Relaxed structures: PbO

In PbO, one Pb atom in 16 (site 2 of 2) was replaced by In, Sb or Bi. All runs used one cell of 32 atoms, in which the atoms and the lattice relaxed.

PbO (P212121), relaxed in r2SCAN:
{"group": "P2_12_12_1", "cell": {"a": 5.276, "b": 5.54, "c": 10.842}, "sites": [["O", "4a", 0.1402, 0.5539, 0.7], ["O", "4a", 0.1471, 0.1326, 0.4493], ["Pb", "4a", 0.2402, 0.4924, 0.9986], ["Pb", "4a", 0.2472, 0.0532, 0.2502]]}

PbO (P212121), relaxed in PBEsol:
{"group": "P2_12_12_1", "cell": {"a": 5.289, "b": 5.447, "c": 10.399}, "sites": [["O", "4a", 0.1418, 0.9236, 0.296], ["O", "4a", 0.1471, 0.3865, 0.5385], ["Pb", "4a", 0.2423, 0.4747, 0.7501], ["Pb", "4a", 0.2477, 0.9908, 0.5085]]}

In substituting for Pb (site 2 of 2) in PbO (P212121), 1 in 16, spin-polarized, relaxed in r2SCAN:
32
Lattice="-5.2249 5.5617 -0.0067 -5.2313 -5.568 -0.0014 5.2355 -0.0019 10.8567" pbc="T T T"
Pb -3.969 0.042 -0.003
Pb -9.196 0.058 0.034
O -3.382 -2.046 0.521
O -3.409 3.533 0.568
O -5.977 -3.085 2.148
O -5.964 2.48 2.176
Pb -3.904 -2.479 2.677
Pb -6.552 0.304 2.703
Pb -1.336 0.314 2.711
Pb -3.897 3.084 2.721
O -4.481 -0.297 3.241
O 0.734 -0.296 3.259
O -7.067 0.727 4.872
O -1.835 0.746 4.879
Pb -1.278 -2.748 5.419
Pb 1.358 -0.077 5.435
Pb -3.88 -0.035 5.437
Pb -1.236 2.816 5.437
O -4.464 2.048 5.985
O 0.783 2.011 6.02
O -1.917 -2.481 7.623
O -1.857 3.069 7.616
In 1.414 2.295 8.03
Pb -1.321 -0.289 8.147
Pb -3.947 2.512 8.147
Pb -1.216 5.225 8.146
O -3.37 0.348 8.7
O 1.895 0.293 8.658
O -0.789 -0.728 10.302
O -0.778 4.857 10.322
Pb -1.383 -2.818 10.815
Pb -1.297 2.747 10.821

In substituting for Pb (site 2 of 2) in PbO (P212121), 1 in 16, spin-polarized, relaxed in PBEsol:
32
Lattice="-5.2904 5.4632 -0.0225 -5.2948 -5.4675 0.0059 5.3094 -0.0257 10.2576" pbc="T T T"
Pb -9.232 0.045 0.093
Pb -3.954 0.044 0.098
O -3.401 -2.125 0.321
O -3.46 3.327 0.319
O -6.038 -3.19 2.071
O -6.033 2.272 2.089
Pb -3.92 -2.621 2.513
Pb -6.652 0.104 2.534
Pb -1.366 0.12 2.549
Pb -3.923 2.842 2.554
O -4.537 -0.458 2.998
O 0.743 -0.454 3.028
O -7.166 0.595 4.752
O -1.857 0.618 4.77
Pb -1.358 -2.706 5.033
Pb -1.306 2.771 5.048
Pb 1.311 -0.085 5.238
Pb -3.983 -0.05 5.224
O -4.527 2.117 5.478
O 0.786 2.092 5.593
O -1.891 3.169 7.239
O -1.958 -2.293 7.267
In 1.393 2.446 7.63
Pb -1.292 -0.126 7.687
Pb -4.012 2.631 7.7
Pb -1.221 5.315 7.678
O 1.92 0.424 8.143
O -3.391 0.475 8.144
O -0.778 -0.636 9.896
O 4.523 -0.604 9.919
Pb -1.317 -2.808 10.116
Pb -1.215 2.668 10.1

In substituting for Pb (site 2 of 2) in PbO (P212121), 1 in 16, spin-polarized, relaxed in HSE06:
32
Lattice="-5.2779 5.6691 0.0025 -5.275 -5.6667 -0.003 5.276 0.0043 11.077" pbc="T T T"
Pb -6.729 -2.835 0.026
Pb -6.689 2.82 0.04
O -3.384 -1.948 0.634
O -3.388 3.729 0.678
O -5.992 -3.052 2.172
O -5.985 2.611 2.193
Pb -3.975 -2.372 2.747
Pb -6.591 0.457 2.766
Pb -1.321 0.465 2.771
Pb -3.971 3.284 2.782
O -4.572 -0.21 3.345
O 0.695 -0.221 3.357
O -7.181 0.875 4.891
O -1.902 0.887 4.893
Pb 1.429 -0.06 5.482
Pb -3.863 -0.004 5.493
Pb -1.226 -2.808 5.584
Pb -1.189 2.848 5.616
O 0.739 1.916 6.229
O -4.551 1.978 6.198
O -1.958 -2.596 7.739
O -1.927 3.054 7.743
In 1.48 2.192 8.187
Pb -1.372 -0.415 8.314
Pb -3.965 2.428 8.317
Pb -1.262 5.182 8.315
O 1.957 0.216 8.866
O -3.371 0.281 8.913
O -0.759 -0.84 10.423
O -0.751 4.823 10.449
Pb 1.209 0.044 11.013
Pb -4.07 0.05 11.058

Sb substituting for Pb (site 2 of 2) in PbO (P212121), 1 in 16, relaxed in r2SCAN:
32
Lattice="-5.2811 5.5214 0.0286 -5.2948 -5.5348 -0.0059 5.2657 0.0388 10.7538" pbc="T T T"
Pb -9.334 0.036 0.062
Pb -4.026 0.051 0.066
O -3.462 -2.055 0.524
O -3.448 3.472 0.544
O -6.058 -3.059 2.177
O -6.055 2.471 2.22
Pb -3.97 -2.483 2.683
Pb -6.647 0.261 2.674
Pb -1.327 0.275 2.724
Pb -3.939 3.009 2.71
O -4.535 -0.275 3.158
O 0.75 -0.323 3.267
O -7.122 0.683 4.862
O -1.841 0.733 4.903
Pb -1.314 -2.735 5.284
Pb 1.432 -0.144 5.422
Pb -3.943 -0.007 5.374
Pb -1.24 2.804 5.398
O -4.519 2.096 5.883
O 0.871 2.004 6.117
O -2.062 -2.522 7.544
O -1.915 3.062 7.556
Sb 1.402 2.423 7.991
Pb -1.382 -0.208 8.091
Pb -4.023 2.553 8.063
Pb -1.222 5.244 8.07
O 1.906 0.555 8.505
O -3.453 0.383 8.614
O -0.816 -0.65 10.245
O -0.849 4.864 10.251
Pb -1.402 -2.761 10.747
Pb -1.393 2.76 10.763

Sb substituting for Pb (site 2 of 2) in PbO (P212121), 1 in 16, relaxed in PBEsol:
32
Lattice="-5.3448 5.4491 -0.0009 -5.3284 -5.4335 0.0196 5.317 -0.0278 10.1766" pbc="T T T"
Pb -9.312 0.034 0.121
Pb -4 0.041 0.18
O -3.474 -2.151 0.33
O -3.487 3.277 0.298
O -6.106 -3.154 2.126
O -6.121 2.281 2.15
Pb -3.964 -2.627 2.524
Pb -6.725 0.065 2.51
Pb -3.962 2.807 2.545
Pb -1.362 0.09 2.562
O -4.549 -0.412 2.882
O 0.773 -0.447 3
O -7.196 0.546 4.773
O -1.855 0.591 4.824
Pb -1.365 -2.726 4.904
Pb -1.332 2.757 5.029
Pb 1.35 -0.144 5.211
Pb -4.037 -0.022 5.155
O -4.552 2.157 5.392
O 0.85 2.086 5.668
O -2.111 -2.312 7.198
O -1.969 3.194 7.211
Pb -1.359 -0.094 7.642
Sb 1.361 2.526 7.583
Pb -4.09 2.633 7.648
Pb -6.576 -0.09 7.65
O 1.905 0.645 8.019
O -3.487 0.46 8.051
O -0.823 -0.599 9.885
O 4.506 -0.597 9.867
Pb -1.33 -2.793 10.095
Pb -1.32 2.667 10.072

Sb substituting for Pb (site 2 of 2) in PbO (P212121), 1 in 16, relaxed in HSE06:
32
Lattice="-5.299 5.6117 0.0515 -5.3075 -5.6203 -0.0118 5.2641 0.0645 10.9353" pbc="T T T"
Pb -9.403 0.042 0.038
Pb -4.072 0.053 0.025
Pb -6.729 -2.809 0.055
Pb -6.732 2.793 0.078
O -3.444 -1.977 0.617
O -3.43 3.635 0.648
O -6.045 -3.033 2.202
O -6.047 2.573 2.243
Pb -3.999 -2.403 2.745
Pb -6.642 0.383 2.736
Pb -1.317 0.405 2.78
Pb -3.98 3.177 2.773
O 0.715 -0.266 3.345
O -4.576 -0.216 3.261
O -7.186 0.786 4.886
O -1.885 0.842 4.921
Pb -1.302 -2.787 5.422
Pb -3.926 0.021 5.44
Pb 1.468 -0.126 5.459
Pb -1.218 2.843 5.546
O -4.577 2.06 6.058
O 0.839 1.95 6.278
O -2.088 -2.641 7.645
O -1.943 3.067 7.67
Sb 1.421 2.356 8.124
Pb -1.436 -0.305 8.242
Pb -4.023 2.513 8.196
Pb -1.259 5.236 8.224
O 1.926 0.508 8.662
O -3.453 0.359 8.804
O -0.803 -0.701 10.356
O -0.841 4.891 10.376

Bi substituting for Pb (site 2 of 2) in PbO (P212121), 1 in 16, relaxed in r2SCAN:
32
Lattice="-5.2979 5.5022 0.0045 -5.3185 -5.5226 0.0113 5.293 0.003 10.711" pbc="T T T"
Pb -9.346 0.004 0.041
Pb -4.062 0.057 0.089
O -3.455 3.402 0.425
O -3.475 -2.055 0.517
O -6.061 -3.09 2.169
O -6.058 2.429 2.174
Pb -3.947 2.97 2.636
Pb -3.978 -2.505 2.682
Pb -6.669 0.238 2.676
Pb -1.321 0.241 2.696
O 0.758 -0.359 3.238
O -4.568 -0.315 3.18
O -7.17 0.682 4.853
O -1.849 0.698 4.869
Pb -1.291 -2.728 5.305
Pb -1.283 2.788 5.34
Pb 1.407 -0.101 5.408
Pb -3.94 -0.045 5.375
O -4.507 2.064 5.852
O 0.814 2.035 5.996
O -2.003 -2.497 7.547
O -1.864 3.017 7.536
Pb -3.991 2.506 8.029
Bi 1.32 2.521 8.015
Pb -1.297 5.263 8.024
Pb -1.333 -0.226 8.062
O 1.873 0.495 8.542
O -3.438 0.307 8.56
O -0.82 -0.696 10.228
O -0.811 4.789 10.177
Pb -1.357 -2.818 10.684
Pb -1.409 2.7 10.691

Bi substituting for Pb (site 2 of 2) in PbO (P212121), 1 in 16, relaxed in PBEsol (doubtful: it relaxed to a cell whose proportions differ from the given one's by over 8%):
32
Lattice="-5.403 5.4466 -0.0029 -5.3882 -5.4323 0.0201 5.3778 -0.0303 10.037" pbc="T T T"
Pb -9.408 0.028 0.127
O -3.506 3.259 0.125
Pb -4.047 0.043 0.198
O -3.507 -2.146 0.294
O -6.165 -3.19 2.129
O -6.186 2.237 2.146
Pb -4.018 -2.664 2.517
Pb -6.801 0.032 2.493
Pb -1.377 0.059 2.507
Pb -4.028 2.776 2.496
O -4.635 -0.468 2.867
O 0.756 -0.493 2.933
Pb -1.372 -2.715 4.84
O -7.3 0.557 4.759
O -1.895 0.575 4.773
Pb -1.367 2.752 4.923
Pb -4.072 -0.032 5.109
Pb 1.338 -0.088 5.155
O -4.595 2.153 5.239
O 0.797 2.115 5.474
O -2.034 -2.262 7.144
O -1.942 3.198 7.152
Pb -1.346 -0.059 7.529
Pb -6.7 -0.043 7.536
Pb -4.095 2.643 7.523
Bi 1.345 2.638 7.571
O -3.5 0.448 7.923
O 1.923 0.6 7.944
O -0.815 -0.595 9.793
O 4.59 -0.612 9.757
Pb -1.298 -2.788 9.932
Pb -1.368 2.663 9.933

Bi substituting for Pb (site 2 of 2) in PbO (P212121), 1 in 16, relaxed in HSE06:
32
Lattice="-5.2959 5.5971 0.0347 -5.3406 -5.6409 -0.0131 5.2974 0.0678 10.9569" pbc="T T T"
Pb -6.716 -2.852 0.026
Pb -6.767 2.748 0.044
O -3.431 -1.937 0.616
O -3.399 3.598 0.596
O -6.03 -3.056 2.183
O -6.026 2.544 2.194
Pb -4.003 -2.387 2.734
Pb -6.657 0.388 2.748
Pb -3.979 3.166 2.735
Pb -1.294 0.419 2.758
O 0.72 -0.287 3.327
O -4.625 -0.246 3.319
O -7.236 0.811 4.877
O -1.866 0.85 4.881
Pb -1.274 -2.798 5.515
Pb 1.446 -0.056 5.466
Pb -3.879 -0.03 5.46
Pb -1.244 2.849 5.549
O -4.565 1.979 6.119
O 0.793 1.988 6.201
O -2.046 -2.609 7.706
O -1.871 2.935 7.719
Pb -1.377 -0.324 8.247
Pb -3.971 2.449 8.234
Bi 1.316 2.501 8.188
Pb -1.331 5.204 8.188
O 1.906 0.484 8.734
O -3.406 0.294 8.826
O -0.763 4.799 10.299
O -0.785 -0.753 10.357
Pb -4.147 0.041 10.954
Pb 1.174 0.148 10.952
